Relaxed structures: ZnMoN2

The Zn and Mo atoms of ZnMoN2 were arranged in different patterns on the sites that they share. All patterns used one cell of 16 atoms with 8 of these sites, and the atoms and the lattice relaxed.

ZnMoN2 (P63/mmc), relaxed in PBEsol:
{"group": "P6_3/mmc", "cell": {"a": 2.89, "c": 10.672}, "sites": [["Mo", "2d", "1/3", "2/3", 0.75], ["N", "4f", "1/3", "2/3", 0.1298], ["Zn", "2a", 0, 0, 0]]}

ZnMoN2 (P-3m1), unstable to distortion according to a learned potential, relaxed in PBEsol:
{"group": "P-3m1", "cell": {"a": 2.901, "c": 21.767}, "sites": [["Mo", "1a", 0, 0, 0], ["Mo", "1b", 0, 0, 0.5], ["Mo", "2d", "1/3", "2/3", 0.3728], ["N", "2d", "1/3", "2/3", 0.0563], ["N", "2d", "1/3", "2/3", 0.1876], ["N", "2d", "1/3", "2/3", 0.5662], ["N", "2d", "1/3", "2/3", 0.6846], ["Zn", "2c", 0, 0, 0.2425], ["Zn", "2d", "1/3", "2/3", 0.8667]]}

ZnMoN2 (P-6m2), unstable to distortion according to a learned potential, relaxed in PBEsol:
{"group": "P-6m2", "cell": {"a": 2.879, "c": 21.943}, "sites": [["Mo", "2g", 0, 0, 0.3751], ["Mo", "2i", "2/3", "1/3", 0.2479], ["N", "2h", "1/3", "2/3", 0.1909], ["N", "2h", "1/3", "2/3", 0.3077], ["N", "2i", "2/3", "1/3", 0.0635], ["N", "2i", "2/3", "1/3", 0.4336], ["Zn", "1c", "1/3", "2/3", 0], ["Zn", "1d", "1/3", "2/3", 0.5], ["Zn", "2g", 0, 0, 0.1161]]}

ZnMoN2 (P3m1), unstable to distortion according to a learned potential, relaxed in PBEsol:
{"group": "P3m1", "cell": {"a": 2.884, "c": 21.852}, "sites": [["Mo", "1a", 0, 0, 0.4954], ["Mo", "1a", 0, 0, 0.7523], ["Mo", "1b", "1/3", "2/3", 0.6234], ["Mo", "1c", "2/3", "1/3", 0.8788], ["N", "1b", "1/3", "2/3", 0.3084], ["N", "1b", "1/3", "2/3", 0.4408], ["N", "1b", "1/3", "2/3", 0.8171], ["N", "1b", "1/3", "2/3", 0.9359], ["N", "1c", "2/3", "1/3", 0.0637], ["N", "1c", "2/3", "1/3", 0.1892], ["N", "1c", "2/3", "1/3", 0.5646], ["N", "1c", "2/3", "1/3", 0.6841], ["Zn", "1a", 0, 0, 0.0109], ["Zn", "1a", 0, 0, 0.2471], ["Zn", "1b", "1/3", "2/3", 0.1273], ["Zn", "1c", "2/3", "1/3", 0.3611]]}
